Cubic TiWCr2 from first principles

TiWCr2 was built from VWCr2 (Fm-3m) by replacing V by Ti.

How was it computed?
Structure relaxed by r2SCAN in the program VASP. Relaxed separately: PBEsol (VASP).

Computing times, on virtual CPUs of a shared Intel Xeon server
Method | k-points | One run
r2SCAN (VASP) | 11×11×11 | not given
PBEsol (VASP) | 11×11×11 | not given
LAK (VASP) | 11×11×11 | not given
RPA@r2SCAN (VASP) | n/a | not given
PBEsol+DMFT (w2dynamics) | 18×18×18 | 13 min on 8 CPUs
One run is the wall time to compute the 4-atom cell from scratch, at fixed geometry with those k-points, plus any analysis of its bands, orbitals and charges, which differs between methods. The RPA's time for a cell covers about twenty starts of its program, on the primitive cell and several k-meshes, which count as one run. DMFT's k-points and times are for primitive cells, which can have fewer atoms, and one run covers its bands and all the iterations of its loop.

The properties listed below are for a state with no moment on Cr. The thermal expansion is from quasi-harmonic theory to first order, for the perfect crystal. Against 74 measured crystals, r2SCAN's mean coefficient was typically 10% off, and one time in ten 30% or more. PBEsol's was no worse, at 9% and 21%. The phonons were computed in supercells, with k-meshes of their own and a smearing of 0.3 eV. The heat capacity is that of harmonic phonons and any free electrons at the static lattice, with the work of expansion. Against 65 measured crystals, the heat capacity in r2SCAN or PBEsol was typically 1.5% off, and one time in ten 5% or more.

Where are the atoms?
{"space_group": "Fm-3m (No. 225)", "abc_angstrom": [6.009, 6.009, 6.009], "angles": [90, 90, 90], "sites": [["Ti", "4a", 0, 0, 0], ["Cr", "8c", 0.25, 0.25, 0.25], ["W", "4b", 0, 0, 0.5]]}

What does the calculation predict?
Property | Method and value
Formation energy (eV/atom) | r2SCAN gives 0.126, PBEsol gives −0.033
Volume per atom (Å³) | r2SCAN gives 13.56, PBEsol gives 13.30
Mean linear thermal expansion coefficient at 300 K (10⁻⁶/K) | r2SCAN gives 6.50, PBEsol gives 6.41
Heat capacity at constant pressure at 300 K (J/(K·mol of atoms)) | r2SCAN gives 23.5, PBEsol gives 23.5

It has no band gap in r2SCAN, and the states at the Fermi level are mainly Cr d. Dynamical mean-field theory (PBEsol+DMFT in w2dynamics; U = 4.5 eV and J = 0.7 eV on Cr d; U = 3.7 eV and J = 0.57 eV on Ti d) describes the paramagnet at 600 K. Such results depend on U and J. The paramagnet is a Fermi liquid. It has a mass enhancement of 1.3 and no large unscreened d moment.

What is known of its stability?
At 0 K, r2SCAN finds no imaginary vibration at the zone centre. In r2SCAN it is unstable against its elements. The RPA's numerical error is about 5 meV per atom in a crystal with a clear gap and 15 in one without, or at times three times that, so it doesn't resolve smaller differences. Its formation energies count from magnetic elements whose own energies can be 0.1 to 0.2 eV per atom off. In RPA@r2SCAN (VASP), at the r2SCAN geometry, this crystal's formation energy from the elements is 0.001 eV/atom.